Relaxed structures: Hg2ZnTe3

Films of Hg2ZnTe3 with (11-20) faces were cut to different thicknesses. Each has the bulk's composition, and bare surfaces. Indices refer to the conventional cell of the ordered crystal (P3m1). On the cubic axes of the simpler crystal in which Zn and Hg aren't told apart, (11-20) is of the type {110}. The in-plane lattice was held at the bulk's, and all atoms relaxed.

Hg2ZnTe3 (P3m1), relaxed in r2SCAN+D3(BJ)-ATM:
{"group": "P3m1", "cell": {"a": 4.513, "c": 11.096}, "sites": [["Hg", "1b", "1/3", "2/3", 0.0095], ["Hg", "1c", "2/3", "1/3", 0.6623], ["Te", "1a", 0, 0, 0.5687], ["Te", "1b", "1/3", "2/3", 0.2633], ["Te", "1c", "2/3", "1/3", 0.9149], ["Zn", "1a", 0, 0, 0.3313]]}

The (11-20) surface of Hg2ZnTe3 (P3m1), 4.5 Å film, relaxed in r2SCAN:
12
Lattice="11.1519 0 0 0 7.8556 0 0 0 15.2497" pbc="T T F"
Te 1.093 1.541 6.154
Te 4.897 6.673 6.191
Te 8.362 4.136 6.435
Hg 3.647 1.113 7.209
Hg 10.999 3.756 7.323
Zn 7.245 6.348 7.262
Hg 10.999 7.684 7.927
Zn 7.245 2.42 7.988
Hg 3.647 5.04 8.04
Te 8.362 0.208 8.814
Te 4.897 2.745 9.059
Te 1.093 5.469 9.096

The (11-20) surface of Hg2ZnTe3 (P3m1), 4.5 Å film, relaxed in PBEsol:
12
Lattice="11.0431 0 0 0 7.7931 0 0 0 15.2497" pbc="T T F"
Te 1.078 1.52 6.166
Te 4.847 6.619 6.201
Te 8.281 4.11 6.419
Hg 3.613 1.103 7.207
Hg 10.889 3.724 7.312
Zn 7.181 6.303 7.273
Hg 10.889 7.621 7.938
Zn 7.181 2.407 7.977
Hg 3.613 5 8.042
Te 8.281 0.213 8.83
Te 4.847 2.722 9.049
Te 1.078 5.417 9.083

The (11-20) surface of Hg2ZnTe3 (P3m1), 4.5 Å film, relaxed in r2SCAN+D3(BJ)-ATM:
12
Lattice="11.0954 0 0 0 7.8177 0 0 0 15.2497" pbc="T T F"
Te 1.088 1.537 6.142
Te 4.87 6.641 6.176
Te 8.316 4.106 6.423
Hg 3.632 1.113 7.211
Hg 10.946 3.744 7.327
Zn 7.208 6.313 7.258
Hg 10.946 7.653 7.922
Zn 7.208 2.404 7.991
Hg 3.632 5.022 8.038
Te 8.316 0.197 8.826
Te 4.87 2.732 9.073
Te 1.088 5.446 9.107

The (11-20) surface of Hg2ZnTe3 (P3m1), 6.7 Å film, relaxed in r2SCAN:
18
Lattice="11.1519 0 0 0 7.8556 0 0 0 17.4993" pbc="T T F"
Te 0.896 1.298 6.214
Te 4.85 6.526 6.224
Te 8.214 3.997 6.48
Hg 3.571 1.049 6.898
Hg 10.929 3.725 6.993
Zn 7.284 6.348 7.1
Te 8.372 0.197 8.75
Hg 0.173 0.274 8.75
Te 4.83 2.741 8.75
Zn 7.495 2.798 8.75
Te 1.151 5.421 8.75
Hg 4.07 5.527 8.75
Zn 7.284 6.348 10.4
Hg 10.929 3.725 10.506
Hg 3.571 1.049 10.601
Te 8.214 3.997 11.019
Te 0.896 1.298 11.285
Te 4.85 6.526 11.276

The (11-20) surface of Hg2ZnTe3 (P3m1), 6.7 Å film, relaxed in PBEsol:
18
Lattice="11.0431 0 0 0 7.7931 0 0 0 17.4993" pbc="T T F"
Te 0.887 1.283 6.238
Te 4.795 6.464 6.247
Te 8.135 3.969 6.488
Hg 3.54 1.037 6.92
Hg 10.831 3.692 7.013
Zn 7.212 6.302 7.126
Te 8.296 0.22 8.75
Hg 0.148 0.264 8.75
Te 4.792 2.719 8.75
Zn 7.438 2.798 8.75
Te 1.139 5.389 8.75
Hg 4.017 5.461 8.75
Zn 7.212 6.302 10.373
Hg 10.831 3.692 10.487
Hg 3.54 1.037 10.579
Te 8.135 3.969 11.011
Te 0.887 1.283 11.261
Te 4.795 6.464 11.252

The (11-20) surface of Hg2ZnTe3 (P3m1), 6.7 Å film, relaxed in r2SCAN+D3(BJ)-ATM:
18
Lattice="11.0954 0 0 0 7.8177 0 0 0 17.4993" pbc="T T F"
Te 0.884 1.284 6.21
Te 4.821 6.491 6.218
Te 8.169 3.967 6.479
Hg 3.552 1.052 6.901
Hg 10.879 3.711 6.997
Zn 7.247 6.315 7.099
Te 8.33 0.193 8.75
Hg 0.173 0.28 8.75
Te 4.804 2.733 8.75
Zn 7.461 2.781 8.75
Te 1.152 5.398 8.75
Hg 4.06 5.517 8.75
Zn 7.247 6.315 10.4
Hg 10.879 3.711 10.502
Hg 3.552 1.052 10.598
Te 8.169 3.967 11.02
Te 0.884 1.284 11.289
Te 4.821 6.491 11.282

The (11-20) surface of Hg2ZnTe3 (P3m1), 9.0 Å film, relaxed in r2SCAN:
24
Lattice="11.1519 0 0 0 7.8556 0 0 0 19.749" pbc="T T F"
Te 1.007 1.414 6.095
Te 4.879 6.62 6.103
Te 8.229 3.996 6.498
Hg 3.618 1.08 7.052
Hg 10.92 3.683 7.16
Zn 7.222 6.306 7.185
Hg 11.135 7.835 8.239
Hg 3.803 5.266 8.277
Zn 7.467 2.736 8.669
Te 8.328 0.14 8.829
Te 4.826 2.71 8.944
Te 1.054 5.346 8.959
Te 1.054 1.419 10.79
Te 4.826 6.638 10.805
Te 8.328 4.068 10.92
Zn 7.467 6.664 11.08
Hg 3.803 1.338 11.472
Hg 11.135 3.907 11.51
Zn 7.222 2.379 12.564
Hg 10.92 7.611 12.589
Hg 3.618 5.007 12.697
Te 8.229 0.069 13.251
Te 4.879 2.692 13.646
Te 1.007 5.341 13.654

The (11-20) surface of Hg2ZnTe3 (P3m1), 9.0 Å film, relaxed in PBEsol:
24
Lattice="11.0431 0 0 0 7.7931 0 0 0 19.749" pbc="T T F"
Te 0.961 1.354 6.142
Te 4.818 6.529 6.154
Te 8.135 3.959 6.51
Hg 3.561 1.043 7.039
Hg 10.808 3.638 7.142
Zn 7.158 6.259 7.218
Hg 0.013 0.071 8.41
Hg 3.813 5.27 8.407
Zn 7.408 2.716 8.685
Te 8.245 0.148 8.857
Te 4.777 2.674 8.906
Te 1.039 5.306 8.92
Te 1.039 1.409 10.829
Te 4.777 6.57 10.843
Te 8.245 4.044 10.892
Zn 7.408 6.612 11.064
Hg 3.813 1.373 11.342
Hg 0.013 3.968 11.339
Zn 7.158 2.362 12.531
Hg 10.808 7.535 12.607
Hg 3.561 4.94 12.71
Te 8.135 0.063 13.239
Te 4.818 2.632 13.595
Te 0.961 5.25 13.607

The (11-20) surface of Hg2ZnTe3 (P3m1), 9.0 Å film, relaxed in r2SCAN+D3(BJ)-ATM:
24
Lattice="11.0954 0 0 0 7.8177 0 0 0 19.749" pbc="T T F"
Te 1.001 1.407 6.094
Te 4.851 6.589 6.1
Te 8.183 3.968 6.501
Hg 3.601 1.078 7.069
Hg 10.866 3.667 7.179
Zn 7.183 6.273 7.193
Hg 11.08 7.802 8.241
Hg 3.785 5.244 8.276
Zn 7.433 2.719 8.674
Te 8.286 0.137 8.837
Te 4.801 2.699 8.959
Te 1.05 5.323 8.975
Te 1.05 1.415 10.774
Te 4.801 6.608 10.79
Te 8.286 4.046 10.912
Zn 7.433 6.627 11.075
Hg 3.785 1.335 11.473
Hg 11.08 3.893 11.508
Zn 7.183 2.364 12.556
Hg 10.866 7.575 12.57
Hg 3.601 4.987 12.68
Te 8.183 0.059 13.248
Te 4.851 2.68 13.649
Te 1.001 5.316 13.655
